CuRu4Ni3 (P2/m)

This crystal was modelled from RhCo4Ni3 (P2/m; itself made from Co by substitution) by replacing Co by Ru, then replacing Rh by Cu.

How was it computed?
We optimised the atoms and lattice with plane-wave r2SCAN, keeping the symmetry. For comparison we relaxed it with the hybrid HSE06, PBEsol and the machine-learned potential MACE-MPA-0.

Computing times, on virtual CPUs of a shared AMD EPYC server
Method | k-points | One run
r2SCAN | 8×14×5 | 88 s on 1 CPU
PBEsol | 8×14×5 | 64 s on 1 CPU
HSE06 | 7×11×4 | 1.8 min on 6 CPUs
MACE-MPA-0 | n/a | under 1 s on 1 CPU
One run is the wall time to compute the 8-atom cell from scratch, at fixed geometry with those k-points, plus any analysis of its bands, orbitals and charges, which differs between methods.

The properties listed below are for a state with no moment on Ni. HSE06 tends to make a metal's bands too wide and its moments too large, so a GGA is often nearer to measurement. The density of states is a broadened average over interpolated bands, and can be 20% or more from the value at the Fermi level itself. A review of the runs doubts the density of states from PBEsol and r2SCAN, as the average over energy may be far from the value at the Fermi level itself, and can even change the other way.

Where are the atoms?
The crystal is monoclinic (P2/m). Its primitive cell in POSCAR format:
CuRu4Ni3
1.0
4.514 0 0.0406
0 2.5987 0
-1.4276 0 8.3894
Ru Ni Cu
4 3 1
Direct
0.7418 0 0.7533
0.5 0.5 0.5
0.2582 0 0.2467
0 0 0.5
0.2457 0.5 0.7523
0.7543 0.5 0.2477
0.5 0 0
0 0.5 0

What does the calculation predict?
Property | r2SCAN | HSE06 | PBEsol | MACE-MPA-0
Formation energy (eV/atom) | 0.214 | 0.311 | 0.187 | 0.184
Volume per atom (Å³) | 12.32 | 12.22 | 12.18 | 12.74
Bulk modulus (GPa) | 260 | 257 | 268 | 229
Density of states at E_F (states/eV per atom) | 1.24 | 0.83 | 1.29 | n/a
Shear modulus (GPa) | 120 | 117 | 126 | 111
Debye temperature from elasticity (K) | 479 | 472 | 490 | 462
Highest phonon at Γ (cm⁻¹) | n/a | 261 | 273 | 229

It has no band gap in r2SCAN, and the states at the Fermi level are mainly Ru d and Ni d. It has none in HSE06 either.

What is known of its stability?
At 0 K, PBEsol finds no imaginary vibration at the zone centre. In r2SCAN it is unstable against its elements.